Relaxed structures: Ge3AsO4F3

Hydrostatic pressure was applied to Ge3AsO4F3. The atoms and the lattice relaxed at each pressure.

Ge3AsO4F3 (R3), relaxed in r2SCAN (VASP):
{"group": "R3", "cell": {"a": 11.772, "c": 4.649}, "sites": [["As", "3a", 0, 0, 0.161], ["F", "9b", 0.063, 0.2684, 0.5981], ["Ge", "9b", 0.2034, 0.4295, 0.3572], ["O", "3a", 0, 0, 0.5251], ["O", "9b", 0.1556, 0.0499, 0.0514]]}

Ge3AsO4F3 (R3), relaxed in PBEsol (Quantum ESPRESSO):
{"group": "R3", "cell": {"a": 11.933, "c": 4.633}, "sites": [["As", "3a", 0, 0, 0.1615], ["F", "9b", 0.0637, 0.4657, 0.2648], ["Ge", "9b", 0.2024, 0.436, 0.3482], ["O", "3a", 0, 0, 0.5343], ["O", "9b", 0.1563, 0.0501, 0.0571]]}

Ge3AsO4F3 (R3), at 2 GPa, relaxed in r2SCAN (VASP):
{"group": "R3", "cell": {"a": 11.285, "c": 4.546}, "sites": [["As", "3a", 0, 0, 0.1608], ["F", "9b", 0.0585, 0.2613, 0.6038], ["Ge", "9b", 0.2093, 0.789, 0.3459], ["O", "3a", 0, 0, 0.5332], ["O", "9b", 0.1659, 0.083, 0.0544]]}

Ge3AsO4F3 (R3), at 2 GPa, relaxed in PBEsol (Quantum ESPRESSO):
{"group": "R3", "cell": {"a": 11.249, "c": 4.526}, "sites": [["As", "3a", 0, 0, 0.1615], ["F", "9b", 0.0607, 0.26, 0.6038], ["Ge", "9b", 0.2092, 0.7861, 0.3373], ["O", "3a", 0, 0, 0.543], ["O", "9b", 0.169, 0.0947, 0.0596]]}

Ge3AsO4F3 (R3), at 4 GPa, relaxed in r2SCAN (VASP):
{"group": "R3", "cell": {"a": 11.006, "c": 4.486}, "sites": [["As", "3a", 0, 0, 0.1588], ["F", "9b", 0.057, 0.2596, 0.61], ["Ge", "9b", 0.2009, 0.7854, 0.3404], ["O", "3a", 0, 0, 0.5358], ["O", "9b", 0.1691, 0.0998, 0.0535]]}

Ge3AsO4F3 (R3), at 4 GPa, relaxed in PBEsol (Quantum ESPRESSO):
{"group": "R3", "cell": {"a": 10.925, "c": 4.469}, "sites": [["As", "3a", 0, 0, 0.1606], ["F", "9b", 0.058, 0.2588, 0.607], ["Ge", "9b", 0.199, 0.7814, 0.3333], ["O", "3a", 0, 0, 0.5465], ["O", "9b", 0.1718, 0.1113, 0.0594]]}

Ge3AsO4F3 (R3), at 8 GPa, relaxed in r2SCAN (VASP):
{"group": "R3", "cell": {"a": 10.682, "c": 4.398}, "sites": [["As", "3a", 0, 0, 0.1577], ["F", "9b", 0.0556, 0.2589, 0.6136], ["Ge", "9b", 0.192, 0.7815, 0.3343], ["O", "3a", 0, 0, 0.5416], ["O", "9b", 0.1722, 0.1138, 0.0544]]}

Ge3AsO4F3 (R3), at 8 GPa, relaxed in PBEsol (Quantum ESPRESSO):
{"group": "R3", "cell": {"a": 10.577, "c": 4.387}, "sites": [["As", "3a", 0, 0, 0.1617], ["F", "9b", 0.0556, 0.2584, 0.6057], ["Ge", "9b", 0.1886, 0.7763, 0.3288], ["O", "3a", 0, 0, 0.5542], ["O", "9b", 0.1747, 0.1247, 0.0623]]}
